Computed properties of Ba2GaSbO6 (P4/mmm)

Ba2GaSbO6 was modelled from Ba2GaVO6 (Pmm2; itself made from PbTiO3 by substitution) by replacing V by Sb.

How was it computed?
We optimised the atoms and lattice with plane-wave PBE, keeping the symmetry. We then ran r2SCAN on the result. For comparison we relaxed it with the machine-learned potential PET-OMAD-S.

Computing times, on virtual CPUs of a shared Intel Xeon (Granite Rapids) server
Method | k-points | One run
PBE | 8×4×7 | 29 s on 1 CPU
r2SCAN | 8×4×7 | 58 s on 1 CPU
PET-OMAD-S | n/a | under 1 s on 1 CPU
One run is the wall time to compute the 10-atom cell from scratch, at fixed geometry with those k-points, plus any analysis of its bands, orbitals and charges, which differs between methods.

The density of states is a broadened average over interpolated bands, and can be 20% or more from the value at the Fermi level itself. The orbitals' densities at the program's own Fermi level add up to more than the PBE density of states. Two such values in three are over 10% too low, and some by half.

Where are the atoms?
Tetragonal, P4/mmm (No. 123), with a = 4.058 Å, c = 8.352 Å
O 2h (1/2, 1/2, 0.263), 2f (0, 1/2, 0), 2e (0, 1/2, 1/2)
Sb 1d (1/2, 1/2, 1/2)
Ga 1c (1/2, 1/2, 0)
Ba 2g (0, 0, 0.230)

What does the calculation predict?
Property | Method and value
Band gap (eV) | PBE gives 0.00, r2SCAN gives 0.25
Formation energy (eV/atom) | PBE gives −2.104
Volume per atom (Å³) | PBE gives 13.76, PET-OMAD-S gives 13.26
Bulk modulus (GPa) | PET-OMAD-S gives 136
Density of states at E_F (states/eV per atom) | PBE gives 0.02

It has no band gap in PBE, and the states at the Fermi level are mainly O p.

What is known of its stability?
At 0 K, PET-OMAD-S finds it unstable, with imaginary vibration in a supercell of 40 atoms (down to 77i cm⁻¹).